Relaxed structures: Cu2Al3

In Cu2Al3, one Cu atom in 12 was replaced by Cd or Pb. All runs used one cell of 30 atoms, in which the atoms and the lattice relaxed.

Cu2Al3 (P-3m1), relaxed in r2SCAN-L (VASP):
{"group": "P-3m1", "cell": {"a": 4.102, "c": 4.998}, "sites": [["Al", "1a", 0, 0, 0], ["Al", "2d", "1/3", "2/3", 0.6502], ["Cu", "2d", "1/3", "2/3", 0.162]]}

Cd substituting for Cu in Cu2Al3 (P-3m1), 1 in 12, relaxed in r2SCAN (our DFT code):
{"group": "P31m", "cell": {"a": 7.158, "c": 10.137}, "sites": [["Al", "1a", 0, 0, 0.3397], ["Al", "1a", 0, 0, 0.8172], ["Al", "2b", "1/3", "2/3", 0.3291], ["Al", "2b", "1/3", "2/3", 0.8242], ["Al", "3c", 0, 0.3342, 0.6739], ["Al", "3c", 0, 0.3581, 0.179], ["Al", "3c", 0, 0.6533, 0.9869], ["Al", "3c", 0, 0.6674, 0.502], ["Cd", "1a", 0, 0, 0.0881], ["Cu", "1a", 0, 0, 0.5822], ["Cu", "2b", "1/3", "2/3", 0.0819], ["Cu", "2b", "1/3", "2/3", 0.5817], ["Cu", "3c", 0, 0.327, 0.9168], ["Cu", "3c", 0, 0.3359, 0.421]]}

Cd substituting for Cu in Cu2Al3 (P-3m1), 1 in 12, relaxed in PBEsol (our DFT code):
{"group": "P31m", "cell": {"a": 7.152, "c": 10.128}, "sites": [["Al", "1a", 0, 0, 0.1835], ["Al", "1a", 0, 0, 0.6613], ["Al", "2b", "1/3", "2/3", 0.1764], ["Al", "2b", "1/3", "2/3", 0.6714], ["Al", "3c", 0, 0.3327, 0.4979], ["Al", "3c", 0, 0.3465, 0.0135], ["Al", "3c", 0, 0.6421, 0.8204], ["Al", "3c", 0, 0.6656, 0.3253], ["Cd", "1a", 0, 0, 0.9126], ["Cu", "1a", 0, 0, 0.4191], ["Cu", "2b", "1/3", "2/3", 0.4192], ["Cu", "2b", "1/3", "2/3", 0.9192], ["Cu", "3c", 0, 0.6642, 0.5778], ["Cu", "3c", 0, 0.6733, 0.0821]]}

Cd substituting for Cu in Cu2Al3 (P-3m1), 1 in 12, relaxed in r2SCAN-L (VASP):
{"group": "P31m", "cell": {"a": 7.162, "c": 10.155}, "sites": [["Al", "1a", 0, 0, 0.3408], ["Al", "1a", 0, 0, 0.8176], ["Al", "2b", "1/3", "2/3", 0.3287], ["Al", "2b", "1/3", "2/3", 0.8241], ["Al", "3c", 0, 0.3341, 0.6741], ["Al", "3c", 0, 0.3601, 0.1793], ["Al", "3c", 0, 0.653, 0.9861], ["Al", "3c", 0, 0.6679, 0.5019], ["Cd", "1a", 0, 0, 0.0897], ["Cu", "1a", 0, 0, 0.5833], ["Cu", "2b", "1/3", "2/3", 0.082], ["Cu", "2b", "1/3", "2/3", 0.582], ["Cu", "3c", 0, 0.3267, 0.9167], ["Cu", "3c", 0, 0.3367, 0.4203]]}

Cd substituting for Cu in Cu2Al3 (P-3m1), 1 in 12, relaxed in HSE06 (our DFT code):
{"group": "P31m", "cell": {"a": 7.211, "c": 10.186}, "sites": [["Al", "1a", 0, 0, 0.3379], ["Al", "1a", 0, 0, 0.815], ["Al", "2b", "1/3", "2/3", 0.3283], ["Al", "2b", "1/3", "2/3", 0.8236], ["Al", "3c", 0, 0.3342, 0.6752], ["Al", "3c", 0, 0.3583, 0.1802], ["Al", "3c", 0, 0.6522, 0.9865], ["Al", "3c", 0, 0.6673, 0.5019], ["Cd", "1a", 0, 0, 0.0861], ["Cu", "1a", 0, 0, 0.5796], ["Cu", "2b", "1/3", "2/3", 0.0808], ["Cu", "2b", "1/3", "2/3", 0.5807], ["Cu", "3c", 0, 0.3259, 0.9185], ["Cu", "3c", 0, 0.3358, 0.4227]]}

Pb substituting for Cu in Cu2Al3 (P-3m1), 1 in 12, relaxed in r2SCAN (our DFT code):
{"group": "P31m", "cell": {"a": 7.148, "c": 10.483}, "sites": [["Al", "1a", 0, 0, 0.1633], ["Al", "1a", 0, 0, 0.6179], ["Al", "2b", "1/3", "2/3", 0.1856], ["Al", "2b", "1/3", "2/3", 0.674], ["Al", "3c", 0, 0.3247, 0.4904], ["Al", "3c", 0, 0.33, 0.0229], ["Al", "3c", 0, 0.6136, 0.826], ["Al", "3c", 0, 0.6626, 0.3289], ["Cu", "1a", 0, 0, 0.388], ["Cu", "2b", "1/3", "2/3", 0.4262], ["Cu", "2b", "1/3", "2/3", 0.9346], ["Cu", "3c", 0, 0.6503, 0.582], ["Cu", "3c", 0, 0.6574, 0.092], ["Pb", "1a", 0, 0, 0.8634]]}

Pb substituting for Cu in Cu2Al3 (P-3m1), 1 in 12, relaxed in PBEsol (our DFT code):
{"group": "P31m", "cell": {"a": 7.132, "c": 10.5}, "sites": [["Al", "1a", 0, 0, 0.1639], ["Al", "1a", 0, 0, 0.6187], ["Al", "2b", "1/3", "2/3", 0.1864], ["Al", "2b", "1/3", "2/3", 0.6736], ["Al", "3c", 0, 0.3373, 0.3281], ["Al", "3c", 0, 0.3884, 0.8254], ["Al", "3c", 0, 0.6706, 0.0233], ["Al", "3c", 0, 0.6753, 0.4904], ["Cu", "1a", 0, 0, 0.3884], ["Cu", "2b", "1/3", "2/3", 0.4268], ["Cu", "2b", "1/3", "2/3", 0.9366], ["Cu", "3c", 0, 0.3426, 0.0912], ["Cu", "3c", 0, 0.3496, 0.5811], ["Pb", "1a", 0, 0, 0.8639]]}

Pb substituting for Cu in Cu2Al3 (P-3m1), 1 in 12, relaxed in r2SCAN-L (VASP):
{"group": "P31m", "cell": {"a": 7.148, "c": 10.525}, "sites": [["Al", "1a", 0, 0, 0.3869], ["Al", "1a", 0, 0, 0.8403], ["Al", "2b", "1/3", "2/3", 0.3238], ["Al", "2b", "1/3", "2/3", 0.8134], ["Al", "3c", 0, 0.3385, 0.6708], ["Al", "3c", 0, 0.3893, 0.1732], ["Al", "3c", 0, 0.6709, 0.9772], ["Al", "3c", 0, 0.6769, 0.5107], ["Cu", "1a", 0, 0, 0.617], ["Cu", "2b", "1/3", "2/3", 0.0644], ["Cu", "2b", "1/3", "2/3", 0.5729], ["Cu", "3c", 0, 0.3431, 0.907], ["Cu", "3c", 0, 0.3512, 0.4163], ["Pb", "1a", 0, 0, 0.1415]]}

Pb substituting for Cu in Cu2Al3 (P-3m1), 1 in 12, relaxed in HSE06 (our DFT code):
{"group": "P31m", "cell": {"a": 7.187, "c": 10.583}, "sites": [["Al", "1a", 0, 0, 0.1612], ["Al", "1a", 0, 0, 0.6149], ["Al", "2b", "1/3", "2/3", 0.1881], ["Al", "2b", "1/3", "2/3", 0.6768], ["Al", "3c", 0, 0.3233, 0.4886], ["Al", "3c", 0, 0.3262, 0.0222], ["Al", "3c", 0, 0.6129, 0.8267], ["Al", "3c", 0, 0.6613, 0.328], ["Cu", "1a", 0, 0, 0.3851], ["Cu", "2b", "1/3", "2/3", 0.4293], ["Cu", "2b", "1/3", "2/3", 0.9386], ["Cu", "3c", 0, 0.6483, 0.5813], ["Cu", "3c", 0, 0.6551, 0.0915], ["Pb", "1a", 0, 0, 0.8581]]}
